Relaxed structures: AlVSe4

Sheets with different numbers of (100) layers were taken from layered AlVSe4, stacked as in the bulk. Indices refer to the conventional cell of the ordered crystal (P2/m). On the hexagonal axes of the simpler crystal in which Al and V aren't told apart, (100) is of the type {0001}. Each sheet stands free in vacuum, and its atoms and in-plane lattice relaxed.

A sheet of AlVSe4 (P2/m), 1 layer, spin-polarized, relaxed in PBE+D3(BJ) (GPAW):
6
Lattice="3.3506 0 0 0 6.1202 0 0 0 16.0256" pbc="T T F"
Se 1.675 0.997 6.47
Se 0 4.142 6.495
V 0 0 8.013
Al 1.675 3.06 8.013
Se 0 1.978 9.53
Se 1.675 5.123 9.555

A sheet of AlVSe4 (P2/m), 2 layers, spin-polarized, relaxed in PBE+D3(BJ) (GPAW):
12
Lattice="3.3608 0 0 0 6.1392 0 0 0 21.8055" pbc="T T F"
Se 1.68 1.001 6.405
Se 0 4.221 6.441
Al 1.68 3.077 7.869
V 0 0.089 8.027
Se 0 2.05 9.446
Se 1.68 5.152 9.477
Se 1.68 0.961 12.328
Se 0 4.063 12.36
V 0 6.023 13.779
Al 1.68 3.036 13.937
Se 0 1.892 15.364
Se 1.68 5.111 15.4
